Relaxed structures: Ti2Fe2Ir2AlGa

In Ti2Fe2Ir2AlGa, every Ir atom was replaced by Co or Rh. Each began in the structure of Ti2Fe2Ir2AlGa, and the atoms and the lattice relaxed within its symmetry.

Ti2Fe2Ir2AlGa (P-4m2), relaxed in r2SCAN (VASP):
{"group": "P-4m2", "cell": {"a": 4.21, "c": 5.956}, "sites": [["Al", "1b", 0.5, 0.5, 0], ["Fe", "2g", 0, 0.5, 0.7508], ["Ga", "1d", 0, 0, 0.5], ["Ir", "2g", 0, 0.5, 0.2472], ["Ti", "1a", 0, 0, 0], ["Ti", "1c", 0.5, 0.5, 0.5]]}

Ti2Fe2Ir2AlGa (P-4m2), relaxed in PBEsol (VASP):
{"group": "P-4m2", "cell": {"a": 4.188, "c": 5.924}, "sites": [["Al", "1b", 0.5, 0.5, 0], ["Fe", "2g", 0, 0.5, 0.7505], ["Ga", "1d", 0, 0, 0.5], ["Ir", "2g", 0, 0.5, 0.2473], ["Ti", "1a", 0, 0, 0], ["Ti", "1c", 0.5, 0.5, 0.5]]}

Ti2Fe2Ir2AlGa (P-4m2), relaxed in WC (GPAW):
{"group": "P-4m2", "cell": {"a": 4.203, "c": 5.946}, "sites": [["Al", "1b", 0.5, 0.5, 0], ["Fe", "2g", 0, 0.5, 0.7507], ["Ga", "1d", 0, 0, 0.5], ["Ir", "2g", 0, 0.5, 0.2471], ["Ti", "1a", 0, 0, 0], ["Ti", "1c", 0.5, 0.5, 0.5]]}

Ti2Fe2Ir2AlGa (P-4m2), relaxed in HSE06 (VASP):
{"group": "P-4m2", "cell": {"a": 4.202, "c": 5.949}, "sites": [["Al", "1b", 0.5, 0.5, 0], ["Fe", "2g", 0, 0.5, 0.7515], ["Ga", "1d", 0, 0, 0.5], ["Ir", "2g", 0, 0.5, 0.2472], ["Ti", "1a", 0, 0, 0], ["Ti", "1c", 0.5, 0.5, 0.5]]}

Ti2Fe2Co2AlGa (P-4m2), relaxed in PBEsol (VASP):
{"group": "P-4m2", "cell": {"a": 4.054, "c": 5.733}, "sites": [["Al", "1b", 0.5, 0.5, 0], ["Co", "2g", 0, 0.5, 0.2485], ["Fe", "2g", 0, 0.5, 0.751], ["Ga", "1d", 0, 0, 0.5], ["Ti", "1a", 0, 0, 0], ["Ti", "1c", 0.5, 0.5, 0.5]]}

Ti2Fe2Co2AlGa (P-4m2), relaxed in HSE06 (VASP):
{"group": "P-4m2", "cell": {"a": 4.056, "c": 5.742}, "sites": [["Al", "1b", 0.5, 0.5, 0], ["Co", "2g", 0, 0.5, 0.2476], ["Fe", "2g", 0, 0.5, 0.7518], ["Ga", "1d", 0, 0, 0.5], ["Ti", "1a", 0, 0, 0], ["Ti", "1c", 0.5, 0.5, 0.5]]}

Ti2Fe2Rh2AlGa (P-4m2), relaxed in WC (GPAW):
{"group": "P-4m2", "cell": {"a": 4.187, "c": 5.923}, "sites": [["Al", "1b", 0.5, 0.5, 0], ["Fe", "2g", 0, 0.5, 0.7507], ["Ga", "1d", 0, 0, 0.5], ["Rh", "2g", 0, 0.5, 0.2478], ["Ti", "1a", 0, 0, 0], ["Ti", "1c", 0.5, 0.5, 0.5]]}

Ti2Fe2Rh2AlGa (P-4m2), relaxed in HSE06 (VASP):
{"group": "P-4m2", "cell": {"a": 4.18, "c": 5.918}, "sites": [["Al", "1b", 0.5, 0.5, 0], ["Fe", "2g", 0, 0.5, 0.7513], ["Ga", "1d", 0, 0, 0.5], ["Rh", "2g", 0, 0.5, 0.2474], ["Ti", "1a", 0, 0, 0], ["Ti", "1c", 0.5, 0.5, 0.5]]}

Ti2Fe2Co2AlGa (P-4m2), held on the lattice of Ti2Fe2Ir2AlGa, relaxed in r2SCAN (VASP):
{"group": "P-4m2", "cell": {"a": 4.21, "c": 5.955}, "sites": [["Al", "1b", 0.5, 0.5, 0], ["Co", "2g", 0, 0.5, 0.2481], ["Fe", "2g", 0, 0.5, 0.7511], ["Ga", "1d", 0, 0, 0.5], ["Ti", "1a", 0, 0, 0], ["Ti", "1c", 0.5, 0.5, 0.5]]}

Ti2Fe2Co2AlGa (P-4m2), held on the lattice of Ti2Fe2Ir2AlGa, relaxed in PBEsol (VASP):
{"group": "P-4m2", "cell": {"a": 4.189, "c": 5.922}, "sites": [["Al", "1b", 0.5, 0.5, 0], ["Co", "2g", 0, 0.5, 0.2486], ["Fe", "2g", 0, 0.5, 0.7507], ["Ga", "1d", 0, 0, 0.5], ["Ti", "1a", 0, 0, 0], ["Ti", "1c", 0.5, 0.5, 0.5]]}

Ti2Fe2Co2AlGa (P-4m2), held on the lattice of Ti2Fe2Ir2AlGa, relaxed in HSE06 (VASP):
{"group": "P-4m2", "cell": {"a": 4.202, "c": 5.948}, "sites": [["Al", "1b", 0.5, 0.5, 0], ["Co", "2g", 0, 0.5, 0.2475], ["Fe", "2g", 0, 0.5, 0.7518], ["Ga", "1d", 0, 0, 0.5], ["Ti", "1a", 0, 0, 0], ["Ti", "1c", 0.5, 0.5, 0.5]]}
